Ca3Hg2Ga (P4/mmm)

This crystal was derived from Ca3Ag2Ga (P4/mmm) by replacing Ag by Hg.

The geometry is from PBEsol (our DFT code, 420 eV cutoff) under symmetry constraints. Values from the hybrid HSE06 (our DFT code), the machine-learned potential MACE-MPA-0 and r2SCAN (our DFT code) follow a separate relaxation.

Computing times, on virtual CPUs of a shared Intel Xeon server
Method | k-points | One run
PBEsol (our DFT code) | 10×10×3 | 34 s on 1 CPU
mBEEF (VASP) | 10×10×3 | not given
r2SCAN (our DFT code) | 10×10×3 | 46 s on 1 CPU
HSE06 (our DFT code) | 8×8×3 | 78 s on 4 CPUs
MACE-MPA-0 | n/a | under 1 s on 1 CPU
One run is the wall time to compute the 6-atom cell from scratch, at fixed geometry with those k-points, plus any analysis of its bands, orbitals and charges, which differs between methods.

PBEsol: This metal's shear constants change too much with the k-mesh or smearing to give. HSE06 tends to make a metal's bands too wide and its moments too large, so a GGA is often nearer to measurement. The density of states is a broadened average over interpolated bands, and can be 20% or more from the value at the Fermi level itself.

The crystal is tetragonal (P4/mmm). Its primitive cell in POSCAR format:
Ca3Hg2Ga
1.0
3.698 0 0
0 3.698 0
0 0 10.971
Ca Ga Hg
3 1 2
Direct
0 0 0
0 0 0.3384
0 0 0.6616
0.5 0.5 0.5
0.5 0.5 0.1723
0.5 0.5 0.8277

Property | PBEsol | HSE06 | MACE-MPA-0 | r2SCAN
Formation energy (eV/atom) | −0.564 | −0.515 | −0.520 | −0.564
Volume per atom (Å³) | 25.01 | 26.48 | 26.57 | 25.76
Bulk modulus (GPa) | 42 | 38 | 32 | 42
Density of states at E_F (states/eV per atom) | 0.51 | 0.44 | n/a | 0.45
Highest phonon at Γ (cm⁻¹) | 177 | 180 | 159 | 178

It has no band gap in PBEsol. It has none in HSE06 either.

At 0 K, PBEsol finds no imaginary vibration at the zone centre.